Relaxed structures: CrAu7

One point defect at a time was put into CrAu7: Au-on-Cr antisite; Au vacancy (next to 12 Au). The perfect cell has 32 atoms. Its lattice was held, and the atoms relaxed.

A neutral Au-on-Cr antisite in CrAu7 (Fm-3m), 32-atom cell, spin-polarized, relaxed in PBEsol:
{"group": "Pm-3m", "cell": {"a": 8.128}, "sites": [["Au", "1a", 0, 0, 0], ["Au", "1b", 0.5, 0.5, 0.5], ["Au", "3d", 0, 0, 0.5], ["Au", "12i", 0, 0.2528, 0.2528], ["Au", "12j", 0.2502, 0.2502, 0.5], ["Cr", "3c", 0, 0.5, 0.5]]}

A neutral Au vacancy (next to 12 Au) in CrAu7 (Fm-3m), 32-atom cell, spin-polarized, relaxed in PBEsol:
{"group": "Pm-3m", "cell": {"a": 8.128}, "sites": [["Au", "3d", 0, 0, 0.5], ["Au", "12i", 0, 0.2511, 0.2511], ["Au", "12j", 0.255, 0.255, 0.5], ["Cr", "1a", 0, 0, 0], ["Cr", "3c", 0, 0.5, 0.5]]}
